Relaxed structures: HfZr

Biaxial strain was applied to HfZr in the (0001) plane. Positive strain is tensile. The atoms and the rest of the lattice relaxed, so that the only stress is the imposed one.

HfZr (P-6m2), -1% biaxial strain in the (0001) plane, relaxed in PBEsol (VASP):
{"group": "P-6m2", "cell": {"a": 3.137, "c": 5.103}, "sites": [["Hf", "1d", "1/3", "2/3", 0.5], ["Zr", "1a", 0, 0, 0]]}

HfZr (P-6m2), +1% biaxial strain in the (0001) plane, relaxed in PBEsol (VASP):
{"group": "P-6m2", "cell": {"a": 3.2, "c": 5.025}, "sites": [["Hf", "1d", "1/3", "2/3", 0.5], ["Zr", "1a", 0, 0, 0]]}

HfZr (P-6m2), +2% biaxial strain in the (0001) plane, relaxed in PBEsol (VASP):
{"group": "P-6m2", "cell": {"a": 3.232, "c": 4.986}, "sites": [["Hf", "1d", "1/3", "2/3", 0.5], ["Zr", "1a", 0, 0, 0]]}

HfZr (P-6m2), +2% biaxial strain in the (0001) plane, other dimensions held, relaxed in PBEsol (VASP):
{"group": "P-6m2", "cell": {"a": 3.232, "c": 5.064}, "sites": [["Hf", "1d", "1/3", "2/3", 0.5], ["Zr", "1a", 0, 0, 0]]}
